Trigonal Ti5VAlC3 from first principles

The starting structure is that of Ti5Al2C3 (R-3m), with 1/2 of the Al replaced by V in one ordered arrangement.

Method
The geometry is from PBEsol (Quantum ESPRESSO, 40 Ry cutoff) under symmetry constraints. Single-point runs followed with r2SCAN (VASP). Values from the machine-learned potential PET-OMat-S follow a separate relaxation.

Computing times, on virtual CPUs of a shared Intel Xeon server
Method | k-points | One run
PBEsol (Quantum ESPRESSO) | 11×11×11 | 10 min on 16 CPUs
r2SCAN (VASP) | 11×11×11 | not given
PET-OMat-S | n/a | under 1 s on 1 CPU
One run is the wall time to compute the 10-atom cell from scratch, at fixed geometry with those k-points, plus any analysis of its bands, orbitals and charges, which differs between methods.

The formation energy's elemental references include diamond-cubic C. The density of states is a broadened average over interpolated bands, and can be 20% or more from the value at the Fermi level itself. The spins were started parallel, and another order may lie lower. The k-mesh alone can make changes of about 3% in the density of states, so its trend here is hardly resolved.

Structure
data_Ti5VAlC3
_symmetry_space_group_name_H-M 'R3m'
_symmetry_Int_Tables_number 160
_cell_length_a 3.004
_cell_length_b 3.004
_cell_length_c 48.431
_cell_angle_alpha 90
_cell_angle_beta 90
_cell_angle_gamma 120
loop_
_atom_site_label
_atom_site_fract_x
_atom_site_fract_y
_atom_site_fract_z
C1 0 0 0.1402
C2 0 0 0.8598
C3 0 0 0.0002
Al1 0 0 0.4039
Ti1 0 0 0.5003
Ti2 0 0 0.2167
Ti3 0 0 0.3082
Ti4 0 0 0.6902
Ti5 0 0 0.7844
V1 0 0 0.5961

Properties
Formation energy (eV/atom): PBEsol gives −0.633, PET-OMat-S gives −0.612
Spin moment per atom (μB): PBEsol gives 0.02, r2SCAN gives 0.10
Volume per atom (Å³): PBEsol gives 12.61, PET-OMat-S gives 13.02
Bulk modulus (GPa): PET-OMat-S gives 148
Density of states at E_F (states/eV per atom): PBEsol gives 0.62, r2SCAN gives 0.52

It has no band gap in PBEsol, and the states at the Fermi level are mainly Ti d and V d.

Stability
At 0 K, PET-OMat-S finds no imaginary vibration in a supercell of 40 atoms.